Relaxed structures: MgHgBeS3

Biaxial strain was applied to MgHgBeS3 in the (001) plane. Positive strain is tensile. Indices refer to the conventional cell of the ordered crystal (Imm2). On the tetragonal axes of the simpler crystal in which Mg and Hg aren't told apart, (001) is of the type {001}. The atoms and the rest of the lattice relaxed, so that the only stress is the imposed one.

MgHgBeS3 (Imm2), relaxed in HSE06 (our DFT code):
{"group": "Imm2", "cell": {"a": 3.796, "b": 3.818, "c": 17.006}, "sites": [["Be", "2a", 0, 0, 0.9974], ["Hg", "2a", 0, 0, 0.6581], ["Mg", "2a", 0, 0, 0.3437], ["S", "2b", 0, 0.5, 0.257], ["S", "2b", 0, 0.5, 0.5606], ["S", "2b", 0, 0.5, 0.9333]]}

MgHgBeS3 (Imm2), relaxed in LDA (VASP):
{"group": "Imm2", "cell": {"a": 3.742, "b": 3.775, "c": 16.816}, "sites": [["Be", "2b", 0, 0.5, 0.9977], ["Hg", "2b", 0, 0.5, 0.6576], ["Mg", "2b", 0, 0.5, 0.3436], ["S", "2a", 0, 0, 0.2567], ["S", "2a", 0, 0, 0.5602], ["S", "2a", 0, 0, 0.9342]]}

MgHgBeS3 (Imm2), relaxed in r2SCAN+rVV10 (VASP):
{"group": "Imm2", "cell": {"a": 3.778, "b": 3.809, "c": 17.034}, "sites": [["Be", "2a", 0, 0, 0.9971], ["Hg", "2a", 0, 0, 0.6581], ["Mg", "2a", 0, 0, 0.3437], ["S", "2b", 0, 0.5, 0.2579], ["S", "2b", 0, 0.5, 0.5602], ["S", "2b", 0, 0.5, 0.933]]}

MgHgBeS3 (Imm2), relaxed in HSEsol+SOC (our DFT code):
{"group": "Imm2", "cell": {"a": 3.765, "b": 3.792, "c": 16.815}, "sites": [["Be", "2b", 0, 0.5, 0.998], ["Hg", "2b", 0, 0.5, 0.6578], ["Mg", "2b", 0, 0.5, 0.3432], ["S", "2a", 0, 0, 0.2557], ["S", "2a", 0, 0, 0.5615], ["S", "2a", 0, 0, 0.9338]]}

MgHgBeS3 (Imm2), -1.5% biaxial strain in the (001) plane, relaxed in HSE06 (our DFT code):
{"group": "Imm2", "cell": {"a": 3.739, "b": 3.761, "c": 17.285}, "sites": [["Be", "2b", 0, 0.5, 0.9974], ["Hg", "2b", 0, 0.5, 0.6582], ["Mg", "2b", 0, 0.5, 0.3436], ["S", "2a", 0, 0, 0.2569], ["S", "2a", 0, 0, 0.5607], ["S", "2a", 0, 0, 0.9332]]}

MgHgBeS3 (Imm2), -1.5% biaxial strain in the (001) plane, relaxed in PBEsol (our DFT code):
{"group": "Imm2", "cell": {"a": 3.716, "b": 3.745, "c": 17.23}, "sites": [["Be", "2a", 0, 0, 0.9978], ["Hg", "2a", 0, 0, 0.6577], ["Mg", "2a", 0, 0, 0.3435], ["S", "2b", 0, 0.5, 0.2562], ["S", "2b", 0, 0.5, 0.5606], ["S", "2b", 0, 0.5, 0.9341]]}

MgHgBeS3 (Imm2), -1.5% biaxial strain in the (001) plane, relaxed in r2SCAN (our DFT code):
{"group": "Imm2", "cell": {"a": 3.736, "b": 3.763, "c": 17.351}, "sites": [["Be", "2b", 0, 0.5, 0.9973], ["Hg", "2b", 0, 0.5, 0.6582], ["Mg", "2b", 0, 0.5, 0.3436], ["S", "2a", 0, 0, 0.2575], ["S", "2a", 0, 0, 0.5605], ["S", "2a", 0, 0, 0.933]]}

MgHgBeS3 (Imm2), -1.5% biaxial strain in the (001) plane, relaxed in LDA (VASP):
{"group": "Imm2", "cell": {"a": 3.686, "b": 3.719, "c": 17.113}, "sites": [["Be", "2b", 0, 0.5, 0.9977], ["Hg", "2b", 0, 0.5, 0.6577], ["Mg", "2b", 0, 0.5, 0.3435], ["S", "2a", 0, 0, 0.2567], ["S", "2a", 0, 0, 0.5603], ["S", "2a", 0, 0, 0.934]]}

MgHgBeS3 (Imm2), -1.5% biaxial strain in the (001) plane, relaxed in r2SCAN+rVV10 (VASP):
{"group": "Imm2", "cell": {"a": 3.721, "b": 3.752, "c": 17.327}, "sites": [["Be", "2b", 0, 0.5, 0.9972], ["Hg", "2b", 0, 0.5, 0.6582], ["Mg", "2b", 0, 0.5, 0.3436], ["S", "2a", 0, 0, 0.2578], ["S", "2a", 0, 0, 0.5603], ["S", "2a", 0, 0, 0.9329]]}

MgHgBeS3 (Imm2), -1.5% biaxial strain in the (001) plane, relaxed in HSEsol+SOC (our DFT code):
{"group": "Imm2", "cell": {"a": 3.709, "b": 3.736, "c": 17.103}, "sites": [["Be", "2a", 0, 0, 0.998], ["Hg", "2a", 0, 0, 0.6579], ["Mg", "2a", 0, 0, 0.3431], ["S", "2b", 0, 0.5, 0.2557], ["S", "2b", 0, 0.5, 0.5616], ["S", "2b", 0, 0.5, 0.9336]]}

MgHgBeS3 (Imm2), -3% biaxial strain in the (001) plane, relaxed in HSE06 (our DFT code):
{"group": "Imm2", "cell": {"a": 3.682, "b": 3.704, "c": 17.555}, "sites": [["Be", "2a", 0, 0, 0.9974], ["Hg", "2a", 0, 0, 0.6583], ["Mg", "2a", 0, 0, 0.3436], ["S", "2b", 0, 0.5, 0.2569], ["S", "2b", 0, 0.5, 0.5607], ["S", "2b", 0, 0.5, 0.9332]]}

MgHgBeS3 (Imm2), -3% biaxial strain in the (001) plane, relaxed in PBEsol (our DFT code):
{"group": "Imm2", "cell": {"a": 3.659, "b": 3.688, "c": 17.511}, "sites": [["Be", "2b", 0, 0.5, 0.9978], ["Hg", "2b", 0, 0.5, 0.6579], ["Mg", "2b", 0, 0.5, 0.3434], ["S", "2a", 0, 0, 0.2562], ["S", "2a", 0, 0, 0.5607], ["S", "2a", 0, 0, 0.934]]}

MgHgBeS3 (Imm2), -3% biaxial strain in the (001) plane, relaxed in r2SCAN (our DFT code):
{"group": "Imm2", "cell": {"a": 3.679, "b": 3.706, "c": 17.625}, "sites": [["Be", "2b", 0, 0.5, 0.9973], ["Hg", "2b", 0, 0.5, 0.6583], ["Mg", "2b", 0, 0.5, 0.3435], ["S", "2a", 0, 0, 0.2574], ["S", "2a", 0, 0, 0.5606], ["S", "2a", 0, 0, 0.9329]]}

MgHgBeS3 (Imm2), -3% biaxial strain in the (001) plane, relaxed in LDA (VASP):
{"group": "Imm2", "cell": {"a": 3.63, "b": 3.662, "c": 17.399}, "sites": [["Be", "2a", 0, 0, 0.9977], ["Hg", "2a", 0, 0, 0.6579], ["Mg", "2a", 0, 0, 0.3435], ["S", "2b", 0, 0.5, 0.2567], ["S", "2b", 0, 0.5, 0.5604], ["S", "2b", 0, 0.5, 0.9339]]}

MgHgBeS3 (Imm2), -3% biaxial strain in the (001) plane, relaxed in r2SCAN+rVV10 (VASP):
{"group": "Imm2", "cell": {"a": 3.665, "b": 3.695, "c": 17.607}, "sites": [["Be", "2a", 0, 0, 0.9972], ["Hg", "2a", 0, 0, 0.6583], ["Mg", "2a", 0, 0, 0.3436], ["S", "2b", 0, 0.5, 0.2578], ["S", "2b", 0, 0.5, 0.5604], ["S", "2b", 0, 0.5, 0.9328]]}

MgHgBeS3 (Imm2), -3% biaxial strain in the (001) plane, relaxed in HSEsol+SOC (our DFT code):
{"group": "Imm2", "cell": {"a": 3.652, "b": 3.679, "c": 17.381}, "sites": [["Be", "2b", 0, 0.5, 0.998], ["Hg", "2b", 0, 0.5, 0.658], ["Mg", "2b", 0, 0.5, 0.3431], ["S", "2a", 0, 0, 0.2557], ["S", "2a", 0, 0, 0.5617], ["S", "2a", 0, 0, 0.9335]]}

MgHgBeS3 (Imm2), -4.5% biaxial strain in the (001) plane, relaxed in HSE06 (our DFT code):
{"group": "Imm2", "cell": {"a": 3.625, "b": 3.646, "c": 17.816}, "sites": [["Be", "2a", 0, 0, 0.9974], ["Hg", "2a", 0, 0, 0.6583], ["Mg", "2a", 0, 0, 0.3435], ["S", "2b", 0, 0.5, 0.2569], ["S", "2b", 0, 0.5, 0.5608], ["S", "2b", 0, 0.5, 0.9331]]}

MgHgBeS3 (Imm2), -4.5% biaxial strain in the (001) plane, relaxed in PBEsol (our DFT code):
{"group": "Imm2", "cell": {"a": 3.603, "b": 3.631, "c": 17.785}, "sites": [["Be", "2a", 0, 0, 0.9978], ["Hg", "2a", 0, 0, 0.658], ["Mg", "2a", 0, 0, 0.3434], ["S", "2b", 0, 0.5, 0.2562], ["S", "2b", 0, 0.5, 0.5608], ["S", "2b", 0, 0.5, 0.9338]]}

MgHgBeS3 (Imm2), -4.5% biaxial strain in the (001) plane, relaxed in r2SCAN (our DFT code):
{"group": "Imm2", "cell": {"a": 3.622, "b": 3.649, "c": 17.889}, "sites": [["Be", "2b", 0, 0.5, 0.9972], ["Hg", "2b", 0, 0.5, 0.6584], ["Mg", "2b", 0, 0.5, 0.3435], ["S", "2a", 0, 0, 0.2574], ["S", "2a", 0, 0, 0.5606], ["S", "2a", 0, 0, 0.9328]]}

MgHgBeS3 (Imm2), -4.5% biaxial strain in the (001) plane, relaxed in LDA (VASP):
{"group": "Imm2", "cell": {"a": 3.574, "b": 3.606, "c": 17.676}, "sites": [["Be", "2a", 0, 0, 0.9976], ["Hg", "2a", 0, 0, 0.658], ["Mg", "2a", 0, 0, 0.3435], ["S", "2b", 0, 0.5, 0.2567], ["S", "2b", 0, 0.5, 0.5605], ["S", "2b", 0, 0.5, 0.9338]]}

MgHgBeS3 (Imm2), -4.5% biaxial strain in the (001) plane, relaxed in r2SCAN+rVV10 (VASP):
{"group": "Imm2", "cell": {"a": 3.608, "b": 3.637, "c": 17.877}, "sites": [["Be", "2b", 0, 0.5, 0.9971], ["Hg", "2b", 0, 0.5, 0.6584], ["Mg", "2b", 0, 0.5, 0.3436], ["S", "2a", 0, 0, 0.2577], ["S", "2a", 0, 0, 0.5605], ["S", "2a", 0, 0, 0.9327]]}

MgHgBeS3 (Imm2), -4.5% biaxial strain in the (001) plane, relaxed in HSEsol+SOC (our DFT code):
{"group": "Imm2", "cell": {"a": 3.596, "b": 3.622, "c": 17.649}, "sites": [["Be", "2b", 0, 0.5, 0.998], ["Hg", "2b", 0, 0.5, 0.6581], ["Mg", "2b", 0, 0.5, 0.3431], ["S", "2a", 0, 0, 0.2557], ["S", "2a", 0, 0, 0.5617], ["S", "2a", 0, 0, 0.9335]]}

MgHgBeS3 (Imm2), -4.5% biaxial strain in the (001) plane, other dimensions held, relaxed in HSE06 (our DFT code):
{"group": "Imm2", "cell": {"a": 3.625, "b": 3.646, "c": 17.006}, "sites": [["Be", "2b", 0, 0.5, 0.9972], ["Hg", "2b", 0, 0.5, 0.658], ["Mg", "2b", 0, 0.5, 0.344], ["S", "2a", 0, 0, 0.2574], ["S", "2a", 0, 0, 0.5599], ["S", "2a", 0, 0, 0.9336]]}

MgHgBeS3 (Imm2), -4.5% biaxial strain in the (001) plane, other dimensions held, relaxed in PBEsol (our DFT code):
{"group": "Imm2", "cell": {"a": 3.603, "b": 3.631, "c": 16.937}, "sites": [["Be", "2b", 0, 0.5, 0.9975], ["Hg", "2b", 0, 0.5, 0.6576], ["Mg", "2b", 0, 0.5, 0.3439], ["S", "2a", 0, 0, 0.2568], ["S", "2a", 0, 0, 0.5598], ["S", "2a", 0, 0, 0.9344]]}

MgHgBeS3 (Imm2), -4.5% biaxial strain in the (001) plane, other dimensions held, relaxed in r2SCAN (our DFT code):
{"group": "Imm2", "cell": {"a": 3.622, "b": 3.649, "c": 17.068}, "sites": [["Be", "2a", 0, 0, 0.9971], ["Hg", "2a", 0, 0, 0.6581], ["Mg", "2a", 0, 0, 0.3439], ["S", "2b", 0, 0.5, 0.2579], ["S", "2b", 0, 0.5, 0.5598], ["S", "2b", 0, 0.5, 0.9333]]}

MgHgBeS3 (Imm2), -4.5% biaxial strain in the (001) plane, other dimensions held, relaxed in LDA (VASP):
{"group": "Imm2", "cell": {"a": 3.574, "b": 3.606, "c": 16.817}, "sites": [["Be", "2b", 0, 0.5, 0.9973], ["Hg", "2b", 0, 0.5, 0.6576], ["Mg", "2b", 0, 0.5, 0.344], ["S", "2a", 0, 0, 0.2573], ["S", "2a", 0, 0, 0.5594], ["S", "2a", 0, 0, 0.9344]]}

MgHgBeS3 (Imm2), -4.5% biaxial strain in the (001) plane, other dimensions held, relaxed in r2SCAN+rVV10 (VASP):
{"group": "Imm2", "cell": {"a": 3.608, "b": 3.637, "c": 17.034}, "sites": [["Be", "2a", 0, 0, 0.9969], ["Hg", "2a", 0, 0, 0.6581], ["Mg", "2a", 0, 0, 0.344], ["S", "2b", 0, 0.5, 0.2582], ["S", "2b", 0, 0.5, 0.5596], ["S", "2b", 0, 0.5, 0.9332]]}

MgHgBeS3 (Imm2), -4.5% biaxial strain in the (001) plane, other dimensions held, relaxed in HSEsol+SOC (our DFT code):
{"group": "Imm2", "cell": {"a": 3.596, "b": 3.622, "c": 16.815}, "sites": [["Be", "2b", 0, 0.5, 0.9977], ["Hg", "2b", 0, 0.5, 0.6578], ["Mg", "2b", 0, 0.5, 0.3436], ["S", "2a", 0, 0, 0.2564], ["S", "2a", 0, 0, 0.5606], ["S", "2a", 0, 0, 0.9339]]}
